Computed properties of HfTa2W2Cr (C2/m)

HfTa2W2Cr was derived from TiTa2W2Cr (C2/m; itself made from ZrVW by substitution) by replacing Ti by Hf.

Quantum ESPRESSO relaxed the cell in PBEsol, with GBRV 1.5 ultrasoft PBEsol pseudopotentials, cutoffs of 50 Ry for the orbitals and 400 Ry for the density, and Gaussian smearing of 0.1 eV. A copy was also relaxed with the machine-learned potential PET-OMat-S and PBE (our DFT code).

Computing times, on virtual CPUs of a shared Intel Xeon (Granite Rapids) server
Method | k-points | One run
PBEsol (Quantum ESPRESSO) | 8×8×8 | not given
PBE (our DFT code) | 8×8×8 | 92 s on 1 CPU
r2SCAN (our DFT code) | 8×8×8 | 2.5 min on 1 CPU
PET-OMat-S | n/a | 1.4 s on 1 CPU
One run is the wall time to compute the 6-atom cell from scratch, at fixed geometry with those k-points, plus any analysis of its bands, orbitals and charges, which differs between methods.

The density of states is a broadened average over interpolated bands, and can be 20% or more from the value at the Fermi level itself. The properties listed below are for a state with no moment on Cr.

The crystal is monoclinic (C2/m). Its primitive cell in JSON:
{"lattice_angstrom": [[4.3777, -2.626, 0.0388], [4.3777, 2.626, 0.0388], [-2.7653, 0.0, 4.3579]], "species": ["Hf", "Cr", "Ta", "Ta", "W", "W"], "fractional": [[0.5, 0.5, 0.5], [0.5, 0.5, 0.0], [0.8788, 0.8788, 0.6329], [0.1212, 0.1212, 0.3671], [0.0, 0.5, 0.0], [0.5, 0.0, 0.0]]}

Property | Method and value
Formation energy (eV/atom) | PBEsol gives 0.103, PET-OMat-S gives 0.132, PBE gives 0.096
Volume per atom (Å³) | PBEsol gives 16.79, PET-OMat-S gives 17.31, PBE gives 17.36
Bulk modulus (GPa) | PET-OMat-S gives 204
Density of states at E_F (states/eV per atom) | PBEsol gives 0.47, PBE gives 0.46
Highest phonon at Γ (cm⁻¹) | PET-OMat-S gives 336

It has no band gap in PBEsol, and the states at the Fermi level are mainly Ta d, Cr d and W d.

At 0 K, PBEsol in our DFT code finds no imaginary vibration at the zone centre. In PBEsol it is unstable against its elements.